Relaxed structures from a DFT study of interstitial P in TiO2 (I41/amd)

They can include metastable forms and reference structures, such as a clean host or a free molecule. Learned potentials proposed many of the starting structures, and made any amorphous part.

A periodic cell (O48PTi24, charge -1), relaxed in r2SCAN:
73
Lattice="0 0 9.58 -7.5551 7.5551 0 -9.4438 -1.8888 4.79" pbc="T T T"
Ti -7.542 6.48 1.084
Ti -3.765 2.854 1.156
O -5.665 2.793 1.569
O -9.406 6.556 1.59
O -3.766 2.744 3.111
O -7.534 2.902 3.147
O -11.321 6.632 3.148
O -7.535 6.174 3.363
Ti -9.432 2.89 3.496
Ti -5.629 -0.952 3.569
Ti -5.626 2.799 3.553
Ti -9.384 6.577 3.579
O -9.405 0.983 3.906
O -5.671 0.937 3.975
O -13.171 4.731 3.968
O -9.617 4.739 3.971
O -5.459 4.671 3.993
O -2.027 0.92 4.068
O -9.532 -0.934 5.488
O -13.34 2.862 5.543
O -9.397 2.93 5.506
O -5.709 -0.944 5.557
O -5.635 2.824 5.553
O -9.415 6.609 5.592
Ti -9.463 1.106 5.854
Ti -5.694 0.947 5.981
Ti -1.937 0.98 5.989
Ti -13.244 4.732 5.976
Ti -5.637 4.686 5.986
Ti -9.471 4.767 5.991
O -7.544 1.099 6.31
O -11.367 1.208 6.281
O -3.789 0.954 6.385
O -15.162 4.748 6.391
O -11.359 4.718 6.373
O -7.549 4.694 6.36
P -9.53 -0.761 7.147
O -5.683 0.874 7.946
O -5.65 4.749 7.941
O -13.244 4.759 7.929
O -1.896 0.953 7.973
O -9.461 4.657 7.959
O -9.459 1.455 8.2
Ti -11.271 0.897 8.283
Ti -7.673 0.858 8.277
Ti -7.549 4.625 8.309
Ti -3.826 0.925 8.367
Ti -15.143 4.612 8.404
Ti -11.377 4.683 8.372
O -7.548 6.587 8.74
O -7.499 -1 8.834
O -11.522 2.849 8.779
O -7.384 2.814 8.755
O -3.805 2.834 8.751
O -11.319 6.604 8.77
O -11.298 0.942 10.344
O -7.591 0.909 10.348
O -7.558 4.663 10.319
O -3.712 0.945 10.35
O -15.117 4.681 10.374
O -11.318 4.723 10.356
Ti -11.339 2.818 10.723
Ti -7.518 2.763 10.722
Ti -7.507 -0.959 10.766
Ti -11.293 6.613 10.757
O -9.435 2.857 11.129
O -9.437 -0.962 11.151
O -5.638 -0.945 11.157
O -13.206 2.832 11.173
O -11.333 2.788 12.732
O -7.538 -0.966 12.756
Ti -9.445 -0.948 13.045
Ti -13.203 2.836 13.15

A periodic cell (O48PTi24, charge +1), relaxed in r2SCAN:
73
Lattice="0 0 9.58 -7.5551 7.5551 0 -9.4438 -1.8888 4.79" pbc="T T T"
Ti -3.763 2.822 1.188
Ti -7.568 6.666 1.179
O -5.646 2.813 1.615
O -9.444 6.529 1.613
O -3.744 2.641 3.178
O -7.542 2.956 3.165
O -11.315 6.755 3.18
O -7.545 6.08 3.296
Ti -5.61 -0.966 3.539
Ti -9.42 2.769 3.571
Ti -5.63 2.75 3.574
Ti -9.408 6.388 3.567
O -1.299 0.946 3.701
O -9.297 0.942 3.954
O -5.753 0.922 3.984
O -9.678 4.648 3.985
O -5.406 4.635 3.993
O -13.14 4.723 3.959
O -9.876 -0.94 5.303
O -5.678 -0.96 5.526
O -9.377 2.855 5.548
O -9.496 6.651 5.479
O -13.265 2.838 5.565
O -5.737 2.818 5.591
Ti -9.463 0.893 5.979
Ti -5.71 0.901 5.975
Ti -1.903 0.945 5.983
Ti -13.238 4.734 5.964
Ti -9.465 4.669 6.004
Ti -5.654 4.682 6.003
O -3.812 0.961 6.338
O -7.576 0.88 6.394
O -11.341 1.088 6.376
O -15.124 4.723 6.358
O -11.35 4.717 6.409
O -7.558 4.811 6.354
P -9.406 -0.946 7.566
O -1.912 0.97 7.85
O -5.646 4.766 7.934
O -5.688 0.834 7.968
O -9.451 4.663 7.971
O -13.257 4.89 7.955
O -9.446 1.477 8.078
Ti -3.822 0.968 8.338
Ti -11.319 1.17 8.343
Ti -7.57 1.163 8.373
Ti -15.099 4.5 8.353
Ti -11.364 4.799 8.376
Ti -7.555 4.795 8.353
O -8.12 -0.951 8.567
O -7.469 6.617 8.74
O -3.823 2.823 8.766
O -11.571 2.92 8.79
O -7.327 2.907 8.766
O -11.266 6.635 8.777
O -11.376 0.906 10.255
O -7.505 0.903 10.274
O -3.724 0.955 10.331
O -15.065 4.748 10.262
O -7.611 4.702 10.331
O -11.306 4.725 10.385
Ti -7.559 -0.952 10.786
Ti -11.339 2.857 10.794
Ti -7.538 2.9 10.795
Ti -11.293 6.644 10.773
O -5.641 -0.958 11.132
O -9.448 -0.941 11.098
O -9.432 2.753 11.14
O -13.214 2.828 11.181
O -7.544 -0.984 12.675
O -11.33 2.718 12.737
Ti -9.442 -0.935 13.078
Ti -13.214 2.829 13.169

A periodic cell (O48PTi24, charge +3), relaxed in r2SCAN:
73
Lattice="0 0 9.58 -7.5551 7.5551 0 -9.4438 -1.8888 4.79" pbc="T T T"
Ti -3.74 2.903 1.174
Ti -7.496 6.769 1.164
O -5.64 2.924 1.55
O -9.449 6.381 1.574
O -7.574 2.813 3.081
O -7.583 6.689 3.142
O -3.79 2.811 3.155
O -11.296 6.62 3.181
Ti -5.657 -0.941 3.605
Ti -5.672 2.836 3.568
Ti -9.418 3.031 3.555
Ti -9.442 6.665 3.711
O -5.664 0.944 3.975
O -9.423 0.987 3.968
O -1.846 0.958 4.002
O -13.194 4.732 4.003
O -5.702 4.71 3.989
O -9.15 4.826 4.238
O -9.529 2.881 5.545
O -9.509 -0.898 5.593
O -5.689 -0.942 5.576
O -5.695 2.835 5.558
O -13.159 2.856 5.558
O -9.542 6.649 5.658
Ti -9.442 1.042 5.932
Ti -5.667 0.954 5.971
Ti -13.252 4.742 5.984
Ti -5.685 4.69 5.977
Ti -1.896 0.915 6.056
Ti -9.463 4.73 6.078
O -11.324 0.954 6.383
O -7.57 0.954 6.368
O -3.792 0.994 6.408
O -15.135 4.621 6.351
O -11.352 4.75 6.422
O -7.553 4.728 6.457
O -5.675 0.916 7.956
O -1.891 0.886 7.997
O -9.45 1.04 7.965
O -13.268 4.746 7.967
O -9.456 4.697 8.04
O -5.633 4.716 7.987
Ti -11.331 0.926 8.323
Ti -7.575 0.894 8.319
Ti -11.376 4.724 8.313
Ti -7.521 4.724 8.333
Ti -3.81 0.966 8.356
Ti -15.163 4.698 8.372
O -7.587 -0.959 8.769
O -11.477 2.846 8.791
O -7.437 2.835 8.794
O -3.74 2.838 8.769
O -11.408 6.579 8.844
O -7.481 6.589 8.838
O -15.188 4.691 10.349
O -11.363 0.896 10.366
O -7.489 0.859 10.36
O -3.764 0.968 10.395
O -10.905 4.678 10.433
O -7.986 4.683 10.45
Ti -7.418 2.622 10.698
Ti -11.459 2.65 10.707
Ti -7.576 -1.037 10.776
Ti -11.421 6.752 10.772
O -9.44 2.825 10.864
O -13.244 2.905 11.146
P -9.45 4.567 11.145
O -5.653 -1.073 11.164
O -9.444 -0.913 11.195
O -11.293 2.888 12.673
O -7.539 -0.958 12.753
Ti -9.425 -0.856 13.153
Ti -13.188 2.87 13.163

A periodic cell (O48PTi24, charge +5), relaxed in r2SCAN:
73
Lattice="0 0 9.58 -7.5551 7.5551 0 -9.4438 -1.8888 4.79" pbc="T T T"
Ti -3.709 2.87 1.192
Ti -7.386 6.729 1.166
O -9.44 6.193 1.402
O -5.624 2.887 1.571
O -7.591 2.732 3.107
O -11.297 6.695 3.106
O -7.6 6.685 3.097
O -3.785 2.832 3.181
Ti -5.692 -0.931 3.597
Ti -9.419 2.728 3.616
Ti -5.644 2.811 3.593
Ti -9.477 6.702 3.623
O -9.435 4.717 3.941
O -9.449 0.899 3.964
O -5.66 0.941 3.986
O -1.881 0.98 3.966
O -13.121 4.726 3.99
O -5.749 4.713 3.988
O -9.425 2.814 5.508
O -9.481 6.619 5.515
O -5.604 -0.956 5.572
O -9.558 -0.946 5.593
O -5.745 2.837 5.569
O -13.124 2.852 5.558
Ti -9.439 4.713 5.771
Ti -13.179 4.739 5.936
Ti -5.708 4.696 5.934
Ti -9.418 0.929 5.993
Ti -5.668 0.943 5.982
Ti -1.914 0.949 5.993
O -15.058 4.67 6.336
O -7.558 0.881 6.372
O -11.31 0.992 6.396
O -3.775 1.019 6.372
O -11.197 4.722 6.515
O -7.692 4.717 6.519
O -1.904 0.844 7.958
O -5.669 0.933 7.95
O -9.432 1.019 7.956
O -13.283 4.722 7.969
O -5.606 4.723 7.967
Ti -7.547 0.92 8.35
Ti -11.316 0.981 8.34
Ti -3.788 0.958 8.347
Ti -15.185 4.724 8.398
Ti -11.51 4.745 8.354
Ti -7.378 4.687 8.358
O -7.563 -0.955 8.788
O -7.433 2.825 8.809
O -3.767 2.835 8.783
O -11.452 2.852 8.806
O -9.446 4.718 8.765
O -11.456 6.609 8.81
O -7.442 6.586 8.81
O -15.228 4.69 10.347
P -9.453 4.723 10.336
O -11.221 0.936 10.379
O -7.638 0.909 10.381
O -3.699 0.968 10.381
O -11.142 4.719 10.446
O -7.756 4.71 10.445
Ti -11.503 2.703 10.74
Ti -7.623 -0.995 10.771
Ti -7.384 2.68 10.76
Ti -11.505 6.753 10.759
O -9.443 3.247 10.981
O -5.71 -1.003 11.149
O -13.275 2.873 11.124
O -9.466 -0.985 11.189
O -11.292 2.746 12.673
O -7.548 -0.965 12.763
Ti -9.463 -0.994 13.132
Ti -13.144 2.824 13.193

A periodic cell (O48PTi24, charge +4, atomic moments summing to 0.7 μB), relaxed in r2SCAN:
73
Lattice="0 0 9.58 -7.5551 7.5551 0 -9.4438 -1.8888 4.79" pbc="T T T"
Ti -3.734 2.903 1.183
Ti -7.45 6.758 1.187
O -5.642 2.918 1.566
O -9.448 6.364 1.551
O -7.592 2.804 3.113
O -7.588 6.667 3.147
O -3.791 2.829 3.168
O -11.309 6.674 3.154
Ti -5.664 -0.935 3.606
Ti -5.673 2.831 3.589
Ti -9.436 2.816 3.668
Ti -9.457 6.684 3.707
O -9.435 0.937 4.002
O -5.675 0.949 3.984
O -1.876 0.974 3.998
O -13.173 4.731 3.988
O -5.7 4.714 3.985
O -9.416 4.748 4.079
O -9.507 -0.92 5.604
O -5.686 -0.942 5.571
O -9.452 2.84 5.582
O -5.678 2.834 5.567
O -13.175 2.854 5.553
O -9.466 6.63 5.615
Ti -5.664 0.949 5.976
Ti -1.898 0.931 6.042
Ti -9.429 0.976 6.009
Ti -13.23 4.743 5.963
Ti -9.447 4.726 6.009
Ti -5.673 4.695 5.956
O -7.558 0.935 6.387
O -11.323 0.976 6.399
O -3.781 0.973 6.396
O -15.117 4.626 6.354
O -11.339 4.747 6.392
O -7.556 4.732 6.402
O -5.667 0.932 7.966
O -1.889 0.885 7.985
O -9.444 1.015 7.98
O -13.252 4.744 7.957
O -9.45 4.703 7.988
O -5.642 4.713 7.968
Ti -7.554 0.909 8.342
Ti -11.344 0.958 8.34
Ti -11.368 4.741 8.281
Ti -7.526 4.713 8.289
Ti -3.797 0.971 8.355
Ti -15.142 4.707 8.385
O -7.574 -0.95 8.776
O -3.747 2.839 8.773
O -11.442 2.865 8.811
O -7.46 2.852 8.812
O -11.398 6.583 8.836
O -7.487 6.582 8.833
O -15.173 4.701 10.345
O -11.308 0.919 10.387
O -7.547 0.89 10.377
O -3.752 0.981 10.388
O -10.931 4.707 10.441
O -7.958 4.708 10.442
Ti -11.467 2.677 10.735
Ti -7.407 2.652 10.732
Ti -7.591 -1.021 10.771
Ti -3.905 -0.782 10.767
O -9.439 2.976 10.982
P -9.446 4.669 11.042
O -13.237 2.927 11.145
O -5.674 -1.038 11.153
O -9.448 -0.94 11.196
O -11.287 2.821 12.695
O -7.544 -0.962 12.756
Ti -9.427 -0.941 13.145
Ti -13.2 2.86 13.173

A periodic cell (O96PTi48, charge +5), relaxed in r2SCAN:
145
Lattice="0 -7.5551 9.58 0 7.5551 9.58 -11.3326 -7.5551 0" pbc="T T T"
O -3.585 -2.838 0.853
Ti -11.168 -8.361 1.186
Ti -7.633 -4.725 1.166
O -1.892 -1.373 1.387
O -5.709 -4.68 1.565
O -3.736 -4.792 3.11
O -3.735 -0.874 3.113
O -0.05 -0.873 3.112
O -7.559 -4.706 3.174
Ti -9.428 -8.494 3.602
Ti -9.457 -4.732 3.593
Ti -5.693 -4.724 3.601
Ti -1.894 -0.947 3.68
O -9.441 -6.608 3.984
O -5.674 -6.611 3.982
O -5.592 -2.833 3.959
O -1.892 -2.835 3.98
O -1.891 0.94 3.971
O -9.454 -8.5 5.549
O -5.664 -4.721 5.548
O -5.665 -0.946 5.55
O -9.501 -4.714 5.581
O -1.891 -4.731 5.554
O -1.893 -0.94 5.558
O -1.891 2.829 5.555
Ti -9.478 -10.387 5.941
Ti -9.367 -2.831 5.939
Ti -5.635 -2.834 5.939
Ti -9.437 -6.601 5.977
Ti -5.683 -6.618 5.975
Ti -1.891 -2.837 5.984
Ti -1.892 0.986 5.998
O -7.545 -2.834 6.344
O -7.559 -6.61 6.366
O -3.776 -6.589 6.381
O -3.765 -2.836 6.366
O -0.017 -2.836 6.366
O -3.776 0.919 6.383
O -0.009 0.919 6.383
O -0.13 4.721 6.508
O -9.468 -10.388 7.928
O -5.647 -2.836 7.928
O -1.893 -6.699 7.958
O -9.444 -6.618 7.956
O -5.673 -6.605 7.955
O -9.377 -2.832 7.961
O -1.891 -2.838 7.954
O -5.673 0.934 7.955
O -1.891 1.027 7.961
Ti -11.327 -6.623 8.335
Ti -3.789 -6.606 8.333
Ti -11.149 -2.837 8.326
Ti -3.787 0.934 8.333
Ti -7.644 -10.388 8.385
Ti -7.558 -6.61 8.369
Ti -7.471 -2.832 8.385
Ti -3.77 -2.836 8.354
Ti -0.012 -2.84 8.352
Ti -7.56 0.944 8.367
O -1.891 4.718 8.749
O -7.577 -8.501 8.772
O -3.903 -8.513 8.806
O -11.212 -4.714 8.806
O -7.541 -4.72 8.772
O -3.779 -4.734 8.773
O -0.004 -4.732 8.773
O -11.215 -0.956 8.806
O -7.541 -0.946 8.772
O -3.779 -0.942 8.773
O -0.004 -0.941 8.772
O -3.902 2.839 8.804
O -11.313 -10.392 10.343
O -7.629 -10.388 10.349
O -7.488 -2.832 10.349
O -3.801 -2.838 10.343
P -1.892 4.718 10.319
O -7.557 -6.61 10.356
O -3.681 -6.6 10.377
O -0.106 -6.597 10.375
O -7.559 0.945 10.355
O -3.68 0.925 10.376
O -0.099 0.925 10.376
O -0.198 4.719 10.433
Ti -7.632 -8.495 10.746
Ti -7.485 -4.723 10.746
Ti -7.487 -0.939 10.748
Ti -3.95 -8.365 10.767
Ti -11.165 -4.865 10.765
Ti -3.769 -4.691 10.765
Ti -0.015 -4.689 10.764
Ti -3.77 -0.984 10.765
Ti -0.012 -0.985 10.764
Ti -3.952 2.69 10.764
O -1.891 3.253 10.965
O -5.709 -8.547 11.148
O -9.408 -4.678 11.147
O -9.41 -0.989 11.147
O -9.469 -12.316 11.175
O -9.468 -8.466 11.175
O -5.648 -4.759 11.175
O -1.892 -4.679 11.164
O -1.891 -0.996 11.162
O -5.649 -0.911 11.174
O -3.776 -4.716 12.749
O -3.777 -0.956 12.749
O -0.006 -0.954 12.749
O -0.05 2.762 12.691
O -7.558 -8.511 12.755
O -7.559 -4.707 12.755
O -0.007 -4.714 12.75
O -7.56 -0.959 12.754
Ti -1.89 -4.783 13.12
Ti -1.893 -0.89 13.117
Ti -9.459 -8.484 13.174
Ti -5.696 -8.494 13.183
Ti -9.424 -4.723 13.182
Ti -5.658 -4.736 13.172
Ti -5.662 -0.932 13.17
Ti -1.893 2.834 13.255
O -9.524 -2.831 13.54
O -1.891 -2.836 13.527
O -1.894 0.945 13.546
O -9.446 -10.387 13.579
O -9.443 -6.609 13.562
O -5.674 -6.611 13.563
O -5.668 -2.834 13.579
O -9.453 -4.719 15.129
O -1.891 -0.944 15.132
O -9.5 -8.506 15.161
O -5.616 -4.715 15.161
O -5.618 -0.952 15.161
Ti -1.892 -2.834 15.352
Ti -5.746 -2.833 15.521
Ti -9.438 -6.614 15.556
Ti -5.683 -6.603 15.558
Ti -1.894 0.898 15.573
O -7.559 -6.61 15.945
O -7.57 -2.832 15.925
O -0.01 0.965 15.961
O -3.653 -2.833 16.088
O -9.445 -6.604 17.534
O -5.738 -2.835 17.543
Ti -11.33 -6.61 17.912
Ti -3.966 -2.835 17.906
O -7.577 -4.72 18.351

A periodic cell (O48PTi24, charge +5), relaxed in HSE06:
73
Lattice="0 0 9.58 -7.5551 7.5551 0 -9.4438 -1.8888 4.79" pbc="T T T"
Ti -3.708 2.871 1.192
Ti -7.38 6.737 1.164
O -9.442 6.186 1.397
O -5.629 2.875 1.582
O -7.598 2.728 3.095
O -11.289 6.702 3.092
O -7.6 6.689 3.087
O -3.79 2.83 3.167
Ti -5.695 -0.929 3.598
Ti -9.415 2.721 3.626
Ti -5.642 2.808 3.597
Ti -9.477 6.71 3.628
O -9.445 0.898 3.979
O -5.662 0.939 4
O -1.884 0.979 3.98
O -13.13 4.723 4.003
O -9.435 4.717 3.967
O -5.743 4.712 4.002
O -9.43 2.813 5.495
O -13.133 2.853 5.546
O -9.477 6.622 5.496
O -5.618 -0.959 5.559
O -9.533 -0.945 5.584
O -5.733 2.839 5.559
Ti -9.443 4.715 5.767
Ti -13.188 4.741 5.932
Ti -5.698 4.695 5.93
Ti -9.418 0.927 5.999
Ti -5.668 0.941 5.984
Ti -1.915 0.95 5.998
O -15.063 4.683 6.344
O -7.561 0.892 6.385
O -11.315 0.982 6.409
O -3.775 1.004 6.386
O -11.192 4.724 6.531
O -7.702 4.713 6.533
O -5.667 0.932 7.937
O -1.901 0.853 7.947
O -9.434 1.012 7.947
O -13.282 4.721 7.957
O -5.607 4.717 7.955
Ti -7.546 0.921 8.347
Ti -11.321 0.979 8.34
Ti -3.788 0.957 8.345
Ti -15.191 4.725 8.401
Ti -11.519 4.744 8.355
Ti -7.367 4.687 8.358
O -7.564 -0.955 8.795
O -11.459 2.847 8.816
O -7.422 2.827 8.818
O -3.764 2.832 8.795
O -9.445 4.717 8.763
O -11.463 6.607 8.819
O -7.429 6.587 8.82
O -15.216 4.693 10.335
P -9.447 4.719 10.331
O -11.25 0.937 10.374
O -7.622 0.914 10.369
O -3.718 0.969 10.372
O -11.137 4.721 10.435
O -7.752 4.712 10.432
Ti -11.511 2.699 10.739
Ti -7.626 -0.991 10.768
Ti -7.375 2.675 10.758
Ti -11.516 6.761 10.755
O -9.446 3.251 10.98
O -13.271 2.863 11.134
O -9.464 -0.975 11.199
O -5.708 -0.987 11.159
O -7.543 -0.962 12.747
O -11.288 2.742 12.666
Ti -9.459 -0.994 13.129
Ti -13.142 2.818 13.196

A periodic cell (O48PTi24, charge +4, net moment 1 μB), relaxed in HSE06:
73
Lattice="0 0 9.58 -7.5551 7.5551 0 -9.4438 -1.8888 4.79" pbc="T T T"
Ti -3.714 2.876 1.171
Ti -7.391 6.724 1.184
O -9.451 6.176 1.395
O -5.638 2.87 1.577
O -7.613 2.745 3.097
O -11.29 6.707 3.092
O -7.631 6.685 3.107
O -3.792 2.858 3.163
Ti -5.683 -0.939 3.604
Ti -9.415 2.718 3.648
Ti -5.635 2.811 3.592
Ti -9.483 6.712 3.655
O -9.458 0.895 3.976
O -5.666 0.965 3.974
O -1.897 0.988 3.985
O -13.115 4.73 3.979
O -9.462 4.718 3.976
O -5.777 4.723 4.003
O -5.624 -0.903 5.532
O -13.124 2.805 5.521
O -9.416 2.805 5.506
O -9.464 6.631 5.515
O -9.515 -0.942 5.585
O -5.722 2.854 5.551
Ti -9.435 4.714 5.783
Ti -5.692 4.694 5.924
Ti -9.423 0.914 6.004
Ti -5.676 0.928 5.964
Ti -1.922 0.96 6.009
Ti -13.19 4.749 5.952
O -7.563 0.913 6.387
O -11.317 0.962 6.411
O -3.767 1.001 6.383
O -15.105 4.666 6.379
O -7.685 4.713 6.541
O -11.141 4.708 6.554
O -1.894 0.843 7.946
O -5.667 0.923 7.929
O -9.433 1.011 7.947
O -13.285 4.701 7.993
O -5.597 4.716 7.957
Ti -7.54 0.925 8.342
Ti -11.327 0.978 8.335
Ti -3.79 0.951 8.34
Ti -15.193 4.731 8.393
Ti -11.52 4.741 8.352
Ti -7.349 4.692 8.364
O -7.577 -0.948 8.79
O -11.435 2.836 8.811
O -7.425 2.824 8.818
O -3.757 2.814 8.77
O -9.438 4.714 8.757
O -11.452 6.605 8.808
O -7.437 6.588 8.82
O -15.219 4.704 10.338
P -9.446 4.714 10.322
O -11.245 0.94 10.38
O -7.63 0.916 10.368
O -3.716 0.956 10.361
O -11.152 4.718 10.422
O -7.742 4.706 10.431
Ti -11.514 2.703 10.736
Ti -11.518 6.756 10.75
Ti -7.627 -0.993 10.769
Ti -7.381 2.674 10.761
O -9.451 3.251 10.973
O -5.708 -0.988 11.148
O -13.269 2.878 11.117
O -9.456 -0.969 11.204
O -7.542 -0.956 12.745
O -11.287 2.744 12.663
Ti -9.444 -0.998 13.136
Ti -13.13 2.828 13.21

A periodic cell (O48PTi24, charge +4, net moment 1 μB), relaxed in HSE06:
73
Lattice="0 0 9.58 -7.5551 7.5551 0 -9.4438 -1.8888 4.79" pbc="T T T"
Ti -3.709 2.878 1.184
Ti -7.363 6.723 1.155
O -9.451 6.201 1.415
O -5.627 2.876 1.574
O -7.594 2.728 3.103
O -11.294 6.713 3.101
O -7.593 6.686 3.091
O -3.79 2.832 3.161
Ti -5.702 -0.914 3.605
Ti -9.42 2.713 3.628
Ti -5.648 2.847 3.6
Ti -9.476 6.718 3.622
O -9.44 4.718 3.94
O -9.44 0.89 3.987
O -5.664 0.941 4.011
O -1.876 0.986 3.968
O -13.101 4.729 4.01
O -5.733 4.711 3.965
O -9.447 2.808 5.495
O -13.137 2.853 5.541
O -9.497 6.633 5.487
O -5.621 -0.956 5.566
O -9.53 -0.943 5.601
O -5.723 2.844 5.558
Ti -9.415 4.718 5.743
Ti -13.169 4.739 5.932
Ti -9.417 0.923 5.997
Ti -5.673 0.95 5.982
Ti -1.919 0.954 5.995
Ti -5.758 4.692 6.013
O -15.05 4.679 6.332
O -7.561 0.906 6.39
O -11.319 0.983 6.404
O -3.78 0.997 6.388
O -7.68 4.729 6.388
O -11.182 4.729 6.548
O -5.669 0.928 7.939
O -1.907 0.863 7.943
O -9.438 1.001 7.947
O -5.556 4.728 7.891
O -13.282 4.722 7.961
Ti -11.327 0.989 8.342
Ti -3.797 0.959 8.348
Ti -7.553 0.914 8.362
Ti -15.191 4.689 8.409
Ti -11.519 4.74 8.363
Ti -7.469 4.673 8.36
O -7.569 -0.958 8.809
O -11.439 2.847 8.81
O -7.447 2.787 8.825
O -3.762 2.83 8.793
O -9.468 4.724 8.804
O -11.458 6.609 8.828
O -7.457 6.619 8.82
O -15.197 4.686 10.333
O -11.256 0.925 10.364
O -7.625 0.904 10.39
O -3.722 0.971 10.374
P -9.448 4.721 10.37
O -11.145 4.723 10.467
O -7.763 4.716 10.482
Ti -7.627 -1.002 10.764
Ti -3.964 -0.792 10.763
Ti -11.509 2.703 10.756
Ti -7.372 2.679 10.753
O -9.446 3.244 10.994
O -13.238 2.88 11.102
O -9.464 -0.988 11.2
O -5.709 -0.987 11.163
O -11.279 2.726 12.671
O -7.542 -0.971 12.753
Ti -9.46 -1.005 13.137
Ti -13.174 2.828 13.17

A periodic cell (O48PTi24, charge -1), relaxed in HSE06:
73
Lattice="0 0 9.58 -7.5551 7.5551 0 -9.4438 -1.8888 4.79" pbc="T T T"
Ti -3.75 2.868 1.144
Ti -7.547 6.471 1.115
O -5.665 2.831 1.558
O -9.415 6.622 1.596
O -3.8 2.782 3.096
O -7.545 2.876 3.119
O -11.326 6.606 3.137
O -7.542 6.352 3.227
Ti -9.427 2.93 3.446
Ti -5.632 2.806 3.535
Ti -5.651 -0.953 3.575
Ti -9.43 6.588 3.577
O -9.426 0.953 3.827
O -9.541 4.76 3.918
O -5.681 0.942 3.976
O -13.179 4.733 3.983
O -5.564 4.688 3.991
O -2.112 0.911 4.097
O -9.434 2.961 5.44
O -9.44 -0.981 5.544
O -5.734 -0.936 5.55
O -5.589 2.833 5.527
O -13.306 2.867 5.517
O -9.381 6.59 5.558
Ti -9.461 1.119 5.715
Ti -5.711 0.976 5.971
Ti -1.953 0.974 5.994
Ti -13.241 4.738 5.965
Ti -5.649 4.698 5.981
Ti -9.471 4.764 5.991
O -11.36 1.194 6.315
O -7.541 1.174 6.336
O -3.79 0.906 6.406
O -15.141 4.724 6.395
O -7.552 4.664 6.382
O -11.352 4.751 6.368
P -9.46 -0.478 7.262
O -5.661 0.906 7.928
O -13.226 4.687 7.917
O -9.46 4.671 7.927
O -5.654 4.716 7.934
O -1.896 0.916 7.978
Ti -7.603 0.816 8.301
Ti -11.314 0.859 8.308
Ti -7.544 4.637 8.314
Ti -3.815 0.913 8.374
Ti -15.135 4.633 8.383
Ti -11.37 4.678 8.367
O -9.462 1.109 8.494
O -11.426 2.836 8.779
O -7.48 2.813 8.769
O -3.769 2.839 8.756
O -11.343 6.6 8.782
O -7.556 6.567 8.767
O -7.358 -1.027 8.87
O -3.75 0.947 10.339
O -11.309 4.725 10.329
O -7.565 4.68 10.32
O -11.397 0.934 10.388
O -7.51 0.897 10.377
O -15.172 4.671 10.361
Ti -7.513 2.737 10.702
Ti -11.348 2.799 10.71
Ti -7.506 -0.978 10.776
Ti -11.305 6.602 10.753
O -9.445 2.84 11.113
O -9.442 -0.953 11.18
O -5.644 -0.979 11.184
O -13.221 2.879 11.169
O -11.337 2.826 12.707
O -7.537 -0.993 12.752
Ti -9.456 -0.962 13.067
Ti -13.197 2.838 13.14

A periodic cell (O48PTi24, charge +1), relaxed in HSE06:
73
Lattice="0 0 9.58 -7.5551 7.5551 0 -9.4438 -1.8888 4.79" pbc="T T T"
Ti -3.761 2.819 1.192
Ti -7.567 6.666 1.192
O -5.647 2.812 1.623
O -9.446 6.549 1.623
O -3.75 2.682 3.165
O -7.544 2.914 3.154
O -11.324 6.708 3.173
O -7.545 6.091 3.27
Ti -5.604 -0.973 3.545
Ti -5.625 2.739 3.57
Ti -9.422 2.757 3.57
Ti -9.401 6.377 3.57
O -1.292 0.949 3.682
O -5.72 0.921 3.997
O -9.328 0.951 3.951
O -5.447 4.633 3.999
O -13.165 4.722 3.975
O -9.639 4.656 3.987
O -9.816 -0.94 5.3
O -5.693 -0.96 5.527
O -9.398 2.877 5.541
O -9.488 6.675 5.46
O -13.251 2.836 5.551
O -5.719 2.818 5.58
Ti -9.459 0.895 5.983
Ti -5.706 0.902 5.981
Ti -1.9 0.946 6.011
Ti -13.24 4.731 5.971
Ti -9.461 4.664 6.005
Ti -5.654 4.671 6.005
O -7.572 0.905 6.399
O -3.815 0.953 6.363
O -11.338 1.058 6.39
O -15.122 4.711 6.373
O -11.348 4.738 6.415
O -7.554 4.796 6.368
P -9.407 -0.952 7.56
O -1.905 0.959 7.853
O -5.646 4.75 7.922
O -13.254 4.848 7.945
O -5.681 0.866 7.959
O -9.45 4.691 7.953
O -9.449 1.456 8.055
Ti -3.834 0.976 8.343
Ti -11.319 1.188 8.346
Ti -7.58 1.175 8.37
Ti -15.111 4.481 8.353
Ti -11.369 4.815 8.365
Ti -7.558 4.806 8.354
O -8.122 -0.957 8.543
O -7.473 6.607 8.745
O -3.803 2.824 8.778
O -11.532 2.923 8.792
O -7.357 2.9 8.771
O -11.293 6.636 8.791
O -11.375 0.897 10.243
O -15.067 4.756 10.247
O -7.51 0.884 10.252
O -3.737 0.954 10.329
O -7.605 4.684 10.328
O -11.309 4.728 10.369
Ti -7.562 -0.953 10.801
Ti -11.34 2.869 10.795
Ti -7.541 2.906 10.798
Ti -11.301 6.642 10.781
O -9.446 -0.941 11.112
O -5.639 -0.954 11.156
O -13.214 2.832 11.187
O -9.436 2.766 11.153
O -7.55 -0.973 12.667
O -11.333 2.748 12.721
Ti -9.438 -0.935 13.086
Ti -13.215 2.832 13.169
